Trigonal Sr3GdRhO6 from first principles

The starting structure is Materials Project mp-17355.

VASP relaxed the atoms and the lattice in PBE+U, with PBE PAW potentials (O, Sr_sv, Rh_pv, Gd), a 520 eV cutoff, Gaussian smearing of 0.05 eV, U = 6 eV on Gd f and 3×3×3 k-points along the computed cell's own vectors. The spins are collinear and spin–orbit coupling is left out, so no moment has an orbital part. An atom's moment is the part within a sphere round it, so the atoms' moments needn't add up to the cell's. In a test, a search of spin orders like the one below ended with antiparallel spins for three in four known antiferromagnets, and with parallel ones for seven in eight ferromagnets.

Computing times, on virtual CPUs of a shared Intel Xeon server
Method | k-points | Work | Runs | Total CPU time
PBE+U (VASP) | 3×3×3 | 1 cell of 22 atoms, relaxed | 3 | 67 min
A total includes any relaxation, mostly from another method's geometry, and further runs for band edges, spin states, other properties or references, whose cells and meshes can differ.

The PBE+U formation energy is against the pure elements, each relaxed by the same method. It includes the fitted corrections of Wang et al. (2021) that the Materials Project uses: −0.687 eV for each O. In a test on known compounds, such values lay typically 0.05 eV per atom from measured enthalpies, and over 0.18 in one case of ten. It doesn't show whether the crystal is stable against other compounds.

Property | Method and value
Net spin moment of the 22-atom cell | PBE+U gives 14.00 μB
Formation energy | PBE+U gives −2.900 eV/atom
Volume | PBE+U gives 14.77 Å³ per atom

In PBE+U the state given has parallel spins, and a gap at the computed k-points. Its spins started with sizes of 1 μB on Rh and 7 μB on Gd. The crystal was first relaxed from a start with parallel spins, and one other pattern of signs was then tried at that geometry. The first state is the one given. The other had antiparallel spins that cancel, and lay within 1 meV per atom of Gd of it, above or below. So small a difference leaves the true order open. The relaxation kept the symmetry of the atoms and their starting spins. Any distortions of under 0.02 Å were then averaged out.

The crystal is trigonal (R-3c). Its 22-atom cell in POSCAR format:
Sr3GdRhO6
1.0
4.9457 2.8554 3.8351
-4.9457 2.8554 3.8351
0 -5.7108 3.8351
O Sr Rh Gd
12 6 2 2
Direct
0.2907 0.9533 0.0873
0.0873 0.2907 0.9533
0.9533 0.0873 0.2907
0.5467 0.2093 0.4127
0.4127 0.5467 0.2093
0.2093 0.4127 0.5467
0.7093 0.0467 0.9127
0.9127 0.7093 0.0467
0.0467 0.9127 0.7093
0.4533 0.7907 0.5873
0.7907 0.5873 0.4533
0.5873 0.4533 0.7907
0.1189 0.75 0.3811
0.75 0.3811 0.1189
0.3811 0.1189 0.75
0.8811 0.25 0.6189
0.6189 0.8811 0.25
0.25 0.6189 0.8811
0 0 0
0.5 0.5 0.5
0.25 0.25 0.25
0.75 0.75 0.75

Spin moments in μB, in the same order of atoms:
PBE+U: −0.01 −0.01 −0.01 −0.01 −0.01 −0.01 −0.01 −0.01 −0.01 −0.01 −0.01 −0.01 0.00 0.00 0.00 0.00 0.00 0.00 0.00 0.00 6.84 6.84

The measured lattice constant a is 9.784 Å (Nunez et al., 1997), while PBE+U gives 9.891 Å. The measured lattice constant c is 11.4196 Å (Nunez et al., 1997), while PBE+U gives 11.505 Å.